Relaxed structures: Cd

In pure Cd, a fraction x of the Cd atoms was replaced by Mg. Every composition used one cell of 6 atoms, and the atoms and the lattice relaxed.

MgCd5 (P-62m), relaxed in RPBE (SIESTA) (doubtful: it relaxed to a cell whose proportions differ from the given one's by over 8%):
{"group": "P-62m", "cell": {"a": 5.476, "c": 5.146}, "sites": [["Cd", "2d", "1/3", "2/3", 0.5], ["Cd", "3f", 0, 0.3322, 0], ["Mg", "1b", 0, 0, 0.5]]}

Mg2Cd (Cmcm), relaxed in PBEsol (VASP):
{"group": "Cmcm", "cell": {"a": 9.188, "b": 5.346, "c": 5.103}, "sites": [["Cd", "4c", 0, 0.3229, 0.25], ["Mg", "8g", 0.1637, 0.1778, 0.75]]}

Mg2Cd (Cmcm), relaxed in PBE (GPAW):
{"group": "Cmcm", "cell": {"a": 9.306, "b": 5.41, "c": 5.165}, "sites": [["Cd", "4c", 0, 0.3216, 0.25], ["Mg", "8g", 0.1643, 0.1773, 0.75]]}

Mg2Cd (Cmcm), relaxed in RPBE (SIESTA):
{"group": "Cmcm", "cell": {"a": 9.377, "b": 5.455, "c": 5.175}, "sites": [["Cd", "4c", 0, 0.3232, 0.25], ["Mg", "8g", 0.1642, 0.1765, 0.75]]}

Mg5Cd (P-62m), relaxed in RPBE (SIESTA):
{"group": "P-62m", "cell": {"a": 5.53, "c": 5.156}, "sites": [["Cd", "1b", 0, 0, 0.5], ["Mg", "2d", "1/3", "2/3", 0.5], ["Mg", "3f", 0, 0.3288, 0]]}
